Relaxed structures: Bi3AsS3

In Bi3AsS3, every Bi atom was replaced by Sc, In, Sb or La. Each began in the structure of Bi3AsS3, and the atoms and the lattice relaxed within its symmetry.

Bi3AsS3 (P21/m), relaxed in PBEsol (our DFT code):
{"group": "P2_1/m", "cell": {"a": 8.063, "b": 4.121, "c": 11.315, "beta": 100.09}, "sites": [["As", "2e", 0.3399, 0.25, 0.3569], ["Bi", "2e", 0.0856, 0.75, 0.3554], ["Bi", "2e", 0.273, 0.25, 0.0939], ["Bi", "2e", 0.405, 0.25, 0.6455], ["S", "2e", 0.0442, 0.75, 0.1209], ["S", "2e", 0.1577, 0.75, 0.6257], ["S", "2e", 0.4797, 0.25, 0.8785]]}

Bi3AsS3 (P21/m), relaxed in SOGGA (VASP):
{"group": "P2_1/m", "cell": {"a": 8.02, "b": 4.104, "c": 11.242, "beta": 100.1}, "sites": [["As", "2e", 0.3402, 0.25, 0.3576], ["Bi", "2e", 0.0848, 0.75, 0.3557], ["Bi", "2e", 0.2732, 0.25, 0.0928], ["Bi", "2e", 0.4054, 0.25, 0.6444], ["S", "2e", 0.0434, 0.75, 0.1203], ["S", "2e", 0.1573, 0.75, 0.6263], ["S", "2e", 0.4794, 0.25, 0.8791]]}

Bi3AsS3 (P21/m), relaxed in HISS+SOC (our DFT code) (doubtful: it relaxed to a cell whose proportions differ from the given one's by over 8%):
{"group": "P2_1/m", "cell": {"a": 8.625, "b": 4.079, "c": 11.598, "beta": 98.61}, "sites": [["As", "2e", 0.3058, 0.25, 0.3455], ["Bi", "2e", 0.0899, 0.75, 0.3463], ["Bi", "2e", 0.2679, 0.25, 0.1054], ["Bi", "2e", 0.402, 0.25, 0.6518], ["S", "2e", 0.0504, 0.75, 0.1241], ["S", "2e", 0.2054, 0.75, 0.6378], ["S", "2e", 0.4944, 0.25, 0.8668]]}

Sc3AsS3 (P21/m), relaxed in r2SCAN (our DFT code):
{"group": "P2_1/m", "cell": {"a": 7.245, "b": 3.806, "c": 10.585, "beta": 99.83}, "sites": [["As", "2e", 0.3423, 0.25, 0.3661], ["S", "2e", 0.0372, 0.75, 0.1223], ["S", "2e", 0.1527, 0.75, 0.6184], ["S", "2e", 0.4741, 0.25, 0.8764], ["Sc", "2e", 0.0879, 0.75, 0.3595], ["Sc", "2e", 0.2689, 0.25, 0.0709], ["Sc", "2e", 0.405, 0.25, 0.6373]]}

Sc3AsS3 (P21/m), relaxed in HSE06 (our DFT code):
{"group": "P2_1/m", "cell": {"a": 7.246, "b": 3.804, "c": 10.554, "beta": 99.8}, "sites": [["As", "2e", 0.3424, 0.25, 0.3661], ["S", "2e", 0.0381, 0.75, 0.1217], ["S", "2e", 0.1521, 0.75, 0.6177], ["S", "2e", 0.4745, 0.25, 0.8766], ["Sc", "2e", 0.0882, 0.75, 0.3588], ["Sc", "2e", 0.2693, 0.25, 0.0717], ["Sc", "2e", 0.4053, 0.25, 0.6376]]}

Sc3AsS3 (P21/m), relaxed in HISS+SOC (our DFT code):
{"group": "P2_1/m", "cell": {"a": 7.238, "b": 3.799, "c": 10.563, "beta": 99.77}, "sites": [["As", "2e", 0.3423, 0.25, 0.3672], ["S", "2e", 0.0389, 0.75, 0.1218], ["S", "2e", 0.1519, 0.75, 0.617], ["S", "2e", 0.475, 0.25, 0.8764], ["Sc", "2e", 0.0885, 0.75, 0.3584], ["Sc", "2e", 0.2691, 0.25, 0.0705], ["Sc", "2e", 0.4059, 0.25, 0.6376]]}

In3AsS3 (P21/m), relaxed in r2SCAN (our DFT code):
{"group": "P2_1/m", "cell": {"a": 7.872, "b": 3.855, "c": 10.722, "beta": 91.12}, "sites": [["As", "2e", 0.3639, 0.25, 0.3831], ["In", "2e", 0.1183, 0.75, 0.3586], ["In", "2e", 0.3255, 0.25, 0.0984], ["In", "2e", 0.3761, 0.25, 0.6328], ["S", "2e", 0.1146, 0.75, 0.1176], ["S", "2e", 0.1183, 0.75, 0.62], ["S", "2e", 0.4311, 0.25, 0.8703]]}

In3AsS3 (P21/m), relaxed in HSE06 (our DFT code):
{"group": "P2_1/m", "cell": {"a": 7.88, "b": 3.852, "c": 10.706, "beta": 90.93}, "sites": [["As", "2e", 0.3631, 0.25, 0.3855], ["In", "2e", 0.1197, 0.75, 0.3602], ["In", "2e", 0.3228, 0.25, 0.095], ["In", "2e", 0.3773, 0.25, 0.6331], ["S", "2e", 0.1163, 0.75, 0.1186], ["S", "2e", 0.1166, 0.75, 0.6196], ["S", "2e", 0.4357, 0.25, 0.8697]]}

In3AsS3 (P21/m), relaxed in HISS+SOC (our DFT code):
{"group": "P2_1/m", "cell": {"a": 7.817, "b": 3.828, "c": 10.647, "beta": 91.26}, "sites": [["As", "2e", 0.3609, 0.25, 0.3868], ["In", "2e", 0.1187, 0.75, 0.3592], ["In", "2e", 0.3194, 0.25, 0.0904], ["In", "2e", 0.3783, 0.25, 0.6333], ["S", "2e", 0.1157, 0.75, 0.1174], ["S", "2e", 0.1166, 0.75, 0.6214], ["S", "2e", 0.4373, 0.25, 0.8691]]}

Sb3AsS3 (P21/m), relaxed in PBEsol (our DFT code) (doubtful):
{"group": "P2_1/m", "cell": {"a": 8.104, "b": 3.961, "c": 11.188, "beta": 99.25}, "sites": [["As", "2e", 0.3302, 0.25, 0.3593], ["S", "2e", 0.0489, 0.75, 0.1269], ["S", "2e", 0.1801, 0.75, 0.6339], ["S", "2e", 0.4817, 0.25, 0.8716], ["Sb", "2e", 0.0953, 0.75, 0.3526], ["Sb", "2e", 0.2753, 0.25, 0.1103], ["Sb", "2e", 0.3943, 0.25, 0.6501]]}

La3AsS3 (P21/m), relaxed in SOGGA (VASP):
{"group": "P2_1/m", "cell": {"a": 8.015, "b": 4.287, "c": 11.458, "beta": 100.92}, "sites": [["As", "2e", 0.337, 0.25, 0.3613], ["La", "2e", 0.0779, 0.75, 0.3509], ["La", "2e", 0.2705, 0.25, 0.0641], ["La", "2e", 0.4067, 0.25, 0.6374], ["S", "2e", 0.0498, 0.75, 0.1121], ["S", "2e", 0.1546, 0.75, 0.6133], ["S", "2e", 0.4813, 0.25, 0.8809]]}

La3AsS3 (P21/m), relaxed in r2SCAN (our DFT code):
{"group": "P2_1/m", "cell": {"a": 8.157, "b": 4.35, "c": 11.714, "beta": 100.51}, "sites": [["As", "2e", 0.3387, 0.25, 0.3634], ["La", "2e", 0.0819, 0.75, 0.3519], ["La", "2e", 0.2693, 0.25, 0.0637], ["La", "2e", 0.4075, 0.25, 0.6389], ["S", "2e", 0.048, 0.75, 0.1145], ["S", "2e", 0.1536, 0.75, 0.6138], ["S", "2e", 0.4824, 0.25, 0.8804]]}
